Relaxed structures: InGaO3

In InGaO3, one In atom in 6 was replaced by Na, Cr or Ru. All runs used one cell of 30 atoms, in which the atoms and the lattice relaxed.

Na substituting for In in InGaO3 (P63/mmc), 1 in 6, spin-polarized, relaxed in PBEsol:
{"group": "P-31m", "cell": {"a": 5.784, "c": 12.048}, "sites": [["Ga", "6k", 0, 0.3346, 0.2498], ["In", "1b", 0, 0, 0.5], ["In", "2c", "1/3", "2/3", 0], ["In", "2d", "1/3", "2/3", 0.5], ["Na", "1a", 0, 0, 0], ["O", "2e", 0, 0, 0.2477], ["O", "4h", "1/3", "2/3", 0.2591], ["O", "6k", 0, 0.3312, 0.4136], ["O", "6k", 0, 0.3611, 0.0921]]}

Na substituting for In in InGaO3 (P63/mmc), 1 in 6, spin-polarized, relaxed in r2SCAN:
{"group": "P-31m", "cell": {"a": 5.765, "c": 12.071}, "sites": [["Ga", "6k", 0, 0.3346, 0.2502], ["In", "1b", 0, 0, 0.5], ["In", "2c", "1/3", "2/3", 0], ["In", "2d", "1/3", "2/3", 0.5], ["Na", "1a", 0, 0, 0], ["O", "2e", 0, 0, 0.2473], ["O", "4h", "1/3", "2/3", 0.258], ["O", "6k", 0, 0.3313, 0.4133], ["O", "6k", 0, 0.362, 0.0922]]}

Cr substituting for In in InGaO3 (P63/mmc), 1 in 6, spin-polarized, relaxed in PBEsol:
{"group": "P-31m", "cell": {"a": 5.713, "c": 11.971}, "sites": [["Cr", "1a", 0, 0, 0], ["Ga", "6k", 0, 0.3302, 0.2464], ["In", "1b", 0, 0, 0.5], ["In", "2c", "1/3", "2/3", 0], ["In", "2d", "1/3", "2/3", 0.5], ["O", "2e", 0, 0, 0.2564], ["O", "4h", "1/3", "2/3", 0.241], ["O", "6k", 0, 0.3085, 0.0826], ["O", "6k", 0, 0.3365, 0.4108]]}

Cr substituting for In in InGaO3 (P63/mmc), 1 in 6, spin-polarized, relaxed in r2SCAN:
{"group": "P-31m", "cell": {"a": 5.704, "c": 11.984}, "sites": [["Cr", "1a", 0, 0, 0], ["Ga", "6k", 0, 0.3305, 0.2468], ["In", "1b", 0, 0, 0.5], ["In", "2c", "1/3", "2/3", 0], ["In", "2d", "1/3", "2/3", 0.5], ["O", "2e", 0, 0, 0.2554], ["O", "4h", "1/3", "2/3", 0.2423], ["O", "6k", 0, 0.3112, "1/12"], ["O", "6k", 0, 0.3361, 0.4108]]}

Ru substituting for In in InGaO3 (P63/mmc), 1 in 6, spin-polarized, relaxed in PBEsol:
{"group": "P-31m", "cell": {"a": 5.737, "c": 11.983}, "sites": [["Ga", "6k", 0, 0.33, 0.2476], ["In", "1b", 0, 0, 0.5], ["In", "2c", "1/3", "2/3", 0], ["In", "2d", "1/3", "2/3", 0.5], ["O", "2e", 0, 0, 0.2578], ["O", "4h", "1/3", "2/3", 0.2414], ["O", "6k", 0, 0.3102, 0.0831], ["O", "6k", 0, 0.3367, 0.4114], ["Ru", "1a", 0, 0, 0]]}
